Computed properties of Fe2NiGa (I4/mmm)

The starting structure is a calculated one from the Alexandria database (agm005732087).

Structure relaxed by PBEsol in our DFT code. Also run on that structure: the hybrid HSE06 (our DFT code) and r2SCAN (VASP). Relaxed separately: the machine-learned potential PET-OMat-S.

Computing times, on virtual CPUs of a shared AMD EPYC server
Method | k-points | One run
PBEsol (our DFT code) | 15×15×15 | 81 s on 1 CPU
r2SCAN (VASP) | 15×15×15 | not given
HSE06 (our DFT code) | 14×14×14 | 72 s on 16 CPUs
PET-OMat-S | n/a | under 1 s on 1 CPU
PBEsol+DMFT (w2dynamics) | 10×10×10 | not given
One run is the wall time to compute the 4-atom cell from scratch, at fixed geometry with those k-points, plus any analysis of its bands, orbitals and charges, which differs between methods. DMFT's k-points and times are for primitive cells, which can have fewer atoms, and one run covers its bands and all the iterations of its loop.

The Fermi velocity is from interpolated bands, which at times puts it 10 to 20% too low. HSE06 tends to make a metal's bands too wide and its moments too large, so a GGA is often nearer to measurement. The density of states is a broadened average over interpolated bands, and can be 20% or more from the value at the Fermi level itself. The spins were started parallel, and another order may lie lower.

The crystal is tetragonal, I4/mmm (No. 139), with a = 3.473 Å, c = 7.521 Å. Its sites are Fe 4d (0, 1/2, 1/4); Ni 2a (0, 0, 0); Ga 2b (0, 0, 1/2).

Formation energy (eV/atom): PBEsol gives −0.179, PET-OMat-S gives −0.165
Spin moment per atom (μB): PBEsol gives 1.12, HSE06 gives 1.55, r2SCAN gives 1.33
Volume per atom (Å³): PBEsol gives 11.34, PET-OMat-S gives 11.88
Bulk modulus (GPa): PBEsol gives 189, PET-OMat-S gives 145
Density of states at E_F (states/eV per atom): PBEsol gives 0.80, HSE06 gives 0.30, r2SCAN gives 0.84
Shear modulus (GPa): PBEsol gives 54, PET-OMat-S gives 46
Highest phonon at Γ (cm⁻¹): PBEsol gives 302, PET-OMat-S gives 277
Mean Fermi velocity (10⁵ m/s): PBEsol gives 3.2, r2SCAN gives 3.2

It has no band gap in PBEsol, and the states at the Fermi level are mainly Fe d and Ni d. It has none in HSE06 either. Dynamical mean-field theory (PBEsol+DMFT in w2dynamics; U = 6.6 eV and J = 0.82 eV on Fe d; U = 8.5 eV and J = 0.93 eV on Ni d) describes the paramagnet at 600 K. Such results depend on U and J. The paramagnet is a bad metal, in which d electrons of Fe scatter too strongly to form quasiparticles, so it has no mass enhancement. It has unscreened d moments of up to 1.7 μB.

A sample of this composition has been made, with a cell that fits F-43m (Zhang et al., 2013).

At 0 K, PBEsol finds no imaginary vibration at the zone centre.